Relaxed structures: ZrSiS

One point defect at a time was put into strained ZrSiS: Si vacancy; Si-on-S antisite; Zr vacancy. The perfect cell has 24 atoms. Its lattice was held, and the atoms relaxed.

A neutral Si vacancy in ZrSiS (Cmme), under +1.6% of biaxial strain in the (110) plane, 24-atom cell, relaxed in PBEsol (Quantum ESPRESSO):
{"group": "F222", "cell": {"a": 9.885, "b": 10.1, "c": 16.34}, "sites": [["S", "16k", 0.1232, 0.1231, 0.185], ["S", "16k", 0.1248, 0.1247, 0.6896], ["Si", "4b", 0, 0, 0.5], ["Si", "8e", 0.2439, 0, 0], ["Si", "8f", 0, 0.2474, 0], ["Si", "8h", 0.25, 0.25, 0.0005], ["Zr", "16k", 0.1251, 0.125, 0.3656], ["Zr", "16k", 0.1284, 0.129, 0.8658]]}

A neutral Si-on-S antisite in ZrSiS (Cmme), under +1.6% of biaxial strain in the (110) plane, 24-atom cell, relaxed in PBEsol (Quantum ESPRESSO):
{"group": "Fmm2", "cell": {"a": 9.885, "b": 10.1, "c": 16.34}, "sites": [["S", "4a", 0, 0, 0.3069], ["S", "8b", 0.25, 0.25, 0.3117], ["S", "8c", 0, 0.2475, 0.6905], ["S", "8d", 0.2477, 0, 0.6905], ["Si", "4a", 0, 0, 0.8129], ["Si", "16e", 0.1249, 0.1248, 0.9993], ["Si", "16e", 0.1255, 0.1257, 0.5001], ["Zr", "4a", 0, 0, 0.1338], ["Zr", "4a", 0, 0, 0.6331], ["Zr", "8b", 0.25, 0.25, 0.136], ["Zr", "8c", 0, 0.2486, 0.3644], ["Zr", "8d", 0.2473, 0, 0.3646]]}

A neutral Zr vacancy in ZrSiS (Cmme), under +1.6% of biaxial strain in the (110) plane, 24-atom cell, relaxed in PBEsol (Quantum ESPRESSO):
{"group": "Fmm2", "cell": {"a": 9.885, "b": 10.1, "c": 16.34}, "sites": [["S", "4a", 0, 0, 0.4357], ["S", "4a", 0, 0, 0.9406], ["S", "8b", 0.25, 0.25, 0.4413], ["S", "8c", 0, 0.2472, 0.0606], ["S", "8d", 0.2487, 0, 0.5617], ["Si", "16e", 0.124, 0.1235, 0.7501], ["Si", "16e", 0.1254, 0.1251, 0.2493], ["Zr", "4a", 0, 0, 0.1082], ["Zr", "8b", 0.25, 0.25, 0.1111], ["Zr", "8c", 0, 0.2496, 0.3882], ["Zr", "8d", 0.2497, 0, 0.3884]]}
